Relaxed structures: EuTe

In EuTe, every Eu atom was replaced by Zn, Sr or Pb. Each began in the structure of EuTe, and the atoms and the lattice relaxed within its symmetry.

EuTe (Fm-3m), spin-polarized, relaxed in r2SCAN+rVV10 (VASP):
{"group": "Fm-3m", "cell": {"a": 6.487}, "sites": [["Eu", "4a", 0, 0, 0], ["Te", "4b", 0, 0, 0.5]]}
